Relaxed structures: Al3InP4

A uniaxial stress strained Al3InP4 along [001]. Positive strain is tensile. The atoms and the rest of the lattice relaxed, so that the only stress is the imposed one.

Al3InP4 (P-43m), -1% uniaxial strain along [001], relaxed in PBEsol (GPAW):
{"group": "P-42m", "cell": {"a": 5.589, "c": 5.513}, "sites": [["Al", "1d", 0.5, 0.5, 0], ["Al", "2f", 0, 0.5, 0.5], ["In", "1a", 0, 0, 0], ["P", "4n", 0.2604, 0.2604, 0.7393]]}

Al3InP4 (P-43m), -0.5% uniaxial strain along [001], relaxed in PBEsol (GPAW):
{"group": "P-42m", "cell": {"a": 5.579, "c": 5.541}, "sites": [["Al", "1d", 0.5, 0.5, 0], ["Al", "2f", 0, 0.5, 0.5], ["In", "1a", 0, 0, 0], ["P", "4n", 0.2605, 0.2605, 0.7394]]}

Al3InP4 (P-43m), +0.5% uniaxial strain along [001], relaxed in PBEsol (GPAW):
{"group": "P-42m", "cell": {"a": 5.56, "c": 5.597}, "sites": [["Al", "1d", 0.5, 0.5, 0], ["Al", "2f", 0, 0.5, 0.5], ["In", "1a", 0, 0, 0], ["P", "4n", 0.2605, 0.2605, 0.7396]]}

Al3InP4 (P-43m), +1% uniaxial strain along [001], relaxed in PBEsol (GPAW):
{"group": "P-42m", "cell": {"a": 5.55, "c": 5.625}, "sites": [["Al", "1d", 0.5, 0.5, 0], ["Al", "2f", 0, 0.5, 0.5], ["In", "1a", 0, 0, 0], ["P", "4n", 0.2605, 0.2605, 0.7397]]}

Al3InP4 (P-43m), +1% uniaxial strain along [001], other dimensions held, relaxed in PBEsol (GPAW):
{"group": "P-42m", "cell": {"a": 5.569, "c": 5.625}, "sites": [["Al", "1d", 0.5, 0.5, 0], ["Al", "2f", 0, 0.5, 0.5], ["In", "1a", 0, 0, 0], ["P", "4n", 0.2605, 0.2605, 0.7397]]}
